Tetragonal La2Cu3Al4Ge from first principles

La2Cu3Al4Ge was built from La2Au3Al4Ge (P-4m2) by replacing Au by Cu.

Our DFT code relaxed the cell in r2SCAN, with our DFT code's soft PAW datasets, plane waves to 500 eV, Gaussian smearing of 0.1 eV. A copy was also relaxed with PBEsol (our DFT code) and the machine-learned potential PET-OMat-S.

Computing times, on virtual CPUs of a shared AMD EPYC server
Method | k-points | One run
r2SCAN (our DFT code) | 7×7×3 | 46 s on 1 CPU
r2SCAN (GPAW) | 7×7×3 | not given
PBEsol (our DFT code) | 7×7×3 | 22 s on 1 CPU
mBEEF (VASP) | 7×7×3 | not given
HSE06 (our DFT code) | 7×7×3 | 74 s on 4 CPUs
HSEsol+SOC (our DFT code) | 7×7×3 | 3 min on 16 CPUs
PET-OMat-S | n/a | under 1 s on 1 CPU
One run is the wall time to compute the 10-atom cell from scratch, at fixed geometry with those k-points, plus any analysis of its bands, orbitals and charges, which differs between methods.

The density of states is a broadened average over interpolated bands, and can be 20% or more from the value at the Fermi level itself.

Property | r2SCAN | PBEsol | PET-OMat-S
Formation energy (eV/atom) | −0.481 | −0.454 | −0.460
Volume per atom (Å³) | 18.95 | 18.51 | 19.17
Density of states at E_F (states/eV per atom) | 0.38 | 0.42 | n/a

It has no band gap in r2SCAN. It has none in HSE06 or HSEsol+SOC either.

At 0 K, PBEsol finds a vibration that is very soft or unstable.

The crystal is tetragonal (P-4m2). Its primitive cell in fractional coordinates:
a, b, c = 4.304, 4.304, 10.229 Å; α, β, γ = 90°, 90°, 90°
Al 0.5 0.5 0.5
Al 0 0 0.5
Al 0 0.5 0.8637
Al 0.5 0 0.1363
Ge 0.5 0.5 0
La 0 0.5 0.2496
La 0.5 0 0.7504
Cu 0 0 0
Cu 0 0.5 0.6259
Cu 0.5 0 0.3741